Relaxed structures: RuIr8

The outermost plane of Ir on both faces of a (110) film of RuIr8 was replaced by Co, Ni or Au. The film has 18 atoms in its cell. They relaxed, at the in-plane lattice that an earlier step gave it.

A (110) film of RuIr8, about 12 Å thick ({100} on the underlying cubic axes), relaxed in PBEsol:
18
Lattice="6.0439 0 0 -1.2086 3.6261 0 0 0 22.5401" pbc="T T F"
Ir 0 0 6.583
Ir 3.626 1.209 6.587
Ir 1.209 2.418 6.587
Ir 1.791 0.597 8.391
Ru -0.604 1.813 8.375
Ir 3.044 3.029 8.391
Ir 0 0 10.298
Ir 3.631 1.21 10.304
Ir 1.204 2.416 10.304
Ir 1.809 0.603 12.236
Ir -0.604 1.813 12.242
Ir 3.027 3.023 12.236
Ir 3.649 1.216 14.149
Ir 1.187 2.41 14.149
Ru 0 0 14.165
Ir 1.814 0.604 15.954
Ir -0.604 1.813 15.957
Ir 3.022 3.022 15.954

A (110) film of RuIr8, about 12 Å thick ({100} on the underlying cubic axes), relaxed in r2SCAN:
18
Lattice="6.0439 0 0 -1.2086 3.6261 0 0 0 22.5401" pbc="T T F"
Ir 0 0 6.552
Ir 3.625 1.208 6.557
Ir 1.21 2.418 6.557
Ir 1.79 0.596 8.373
Ru -0.604 1.813 8.356
Ir 3.046 3.03 8.373
Ir 0 0 10.291
Ir 3.631 1.21 10.298
Ir 1.204 2.416 10.298
Ir 1.809 0.603 12.242
Ir -0.604 1.813 12.249
Ir 3.027 3.023 12.242
Ru 0 0 14.185
Ir 3.65 1.217 14.168
Ir 1.185 2.409 14.168
Ir 1.814 0.605 15.984
Ir -0.604 1.813 15.988
Ir 3.021 3.021 15.984

A (110) film of RuIr8, about 12 Å thick ({100} on the underlying cubic axes), with Co for the outermost Ir, spin-polarized, relaxed in PBEsol:
18
Lattice="6.0439 0 0 -1.2086 3.6261 0 0 0 22.3746" pbc="T T F"
Co 0 0 6.716
Co 3.646 1.215 6.712
Co 1.189 2.411 6.712
Ir 1.808 0.603 8.292
Ru -0.604 1.813 8.304
Ir 3.027 3.023 8.292
Ir 0 0 10.215
Ir 3.636 1.212 10.229
Ir 1.2 2.414 10.229
Ir 1.804 0.601 12.145
Ir 3.031 3.025 12.145
Ir -0.604 1.813 12.159
Ru 0 0 14.07
Ir 3.632 1.21 14.083
Ir 1.204 2.416 14.083
Co 1.794 0.598 15.662
Co -0.604 1.813 15.659
Co 3.042 3.028 15.662

A (110) film of RuIr8, about 12 Å thick ({100} on the underlying cubic axes), with Co for the outermost Ir, spin-polarized, relaxed in r2SCAN (doubtful):
18
Lattice="6.0439 0 0 -1.2086 3.6261 0 0 0 22.3746" pbc="T T F"
Co 0 0 6.582
Co 3.643 1.214 6.584
Co 1.192 2.412 6.584
Ir 1.803 0.601 8.294
Ru -0.604 1.813 8.33
Ir 3.033 3.025 8.294
Ir 0 0 10.203
Ir 3.637 1.212 10.216
Ir 1.199 2.414 10.216
Ir 1.803 0.601 12.159
Ir -0.604 1.813 12.171
Ir 3.032 3.025 12.159
Ru 0 0 14.045
Ir 3.637 1.212 14.081
Ir 1.198 2.414 14.081
Co 1.796 0.599 15.79
Co -0.604 1.813 15.793
Co 3.039 3.027 15.79

A (110) film of RuIr8, about 12 Å thick ({100} on the underlying cubic axes), with Ni for the outermost Ir, relaxed in PBEsol:
18
Lattice="6.0439 0 0 -1.2086 3.6261 0 0 0 22.3746" pbc="T T F"
Ni 0 0 6.716
Ni 3.636 1.212 6.721
Ni 1.2 2.414 6.721
Ir 1.8 0.6 8.317
Ru -0.604 1.813 8.332
Ir 3.036 3.026 8.317
Ir 0 0 10.197
Ir 3.635 1.211 10.209
Ir 1.2 2.415 10.209
Ir 1.805 0.602 12.165
Ir -0.604 1.813 12.178
Ir 3.031 3.025 12.165
Ru 0 0 14.043
Ir 3.64 1.213 14.057
Ir 1.195 2.413 14.057
Ni 1.804 0.601 15.654
Ni -0.604 1.813 15.659
Ni 3.031 3.025 15.654

A (110) film of RuIr8, about 12 Å thick ({100} on the underlying cubic axes), with Ni for the outermost Ir, relaxed in r2SCAN:
18
Lattice="6.0439 0 0 -1.2086 3.6261 0 0 0 22.3746" pbc="T T F"
Ni 0 0 6.692
Ni 3.635 1.212 6.699
Ni 1.2 2.414 6.699
Ir 1.798 0.599 8.296
Ru -0.604 1.813 8.312
Ir 3.038 3.027 8.296
Ir 0 0 10.191
Ir 3.634 1.211 10.202
Ir 1.201 2.415 10.202
Ir 1.806 0.602 12.172
Ir -0.604 1.813 12.184
Ir 3.03 3.024 12.172
Ru 0 0 14.062
Ir 3.642 1.214 14.079
Ir 1.193 2.412 14.079
Ni 1.804 0.601 15.676
Ni -0.604 1.813 15.682
Ni 3.031 3.025 15.676

A (110) film of RuIr8, about 12 Å thick ({100} on the underlying cubic axes), with Au for the outermost Ir, relaxed in PBEsol:
18
Lattice="6.0439 0 0 -1.2086 3.6261 0 0 0 22.3746" pbc="T T F"
Au 0 0 6.276
Au 3.631 1.21 6.274
Au 1.204 2.416 6.274
Ir 1.809 0.603 8.373
Ru -0.604 1.813 8.384
Ir 3.026 3.023 8.373
Ir 0 0 10.178
Ir 3.642 1.214 10.198
Ir 1.193 2.412 10.198
Ir 1.798 0.599 12.176
Ir -0.604 1.813 12.197
Ir 3.038 3.027 12.176
Ru 0 0 13.991
Ir 3.631 1.21 14.002
Ir 1.205 2.416 14.002
Au 1.808 0.603 16.101
Au -0.604 1.813 16.098
Au 3.027 3.023 16.101

A (110) film of RuIr8, about 12 Å thick ({100} on the underlying cubic axes), with Au for the outermost Ir, relaxed in r2SCAN:
18
Lattice="6.0439 0 0 -1.2086 3.6261 0 0 0 22.3746" pbc="T T F"
Au 0 0 6.216
Au 3.631 1.21 6.214
Au 1.204 2.416 6.214
Ir 1.81 0.603 8.356
Ru -0.604 1.813 8.368
Ir 3.025 3.023 8.356
Ir 0 0 10.166
Ir 3.643 1.214 10.191
Ir 1.193 2.412 10.191
Ir 1.797 0.599 12.183
Ir -0.604 1.813 12.209
Ir 3.038 3.027 12.183
Ru 0 0 14.007
Ir 3.629 1.21 14.019
Ir 1.206 2.416 14.019
Au 1.808 0.603 16.161
Au -0.604 1.813 16.158
Au 3.027 3.023 16.161
